Relaxed structures: TaNbO5

In TaNbO5, every O atom was replaced by S or Se. Each began in the structure of TaNbO5, and the atoms and the lattice relaxed within its symmetry.

TaNbSe5 (Pm), unstable to distortion according to a learned potential, relaxed in PBEsol (VASP):
{"group": "Pm", "cell": {"a": 5.102, "b": 4.961, "c": 8.041, "beta": 108.44}, "sites": [["Nb", "1a", 0.3403, 0, 0.1779], ["Se", "1a", 0.1647, 0, 0.8313], ["Se", "1a", 0.5003, 0, 0.5006], ["Se", "1a", 0.8341, 0, 0.1662], ["Se", "1b", 0.3352, 0.5, 0.1686], ["Se", "1b", 0.6656, 0.5, 0.833], ["Ta", "1a", 0.6598, 0, 0.8225]]}
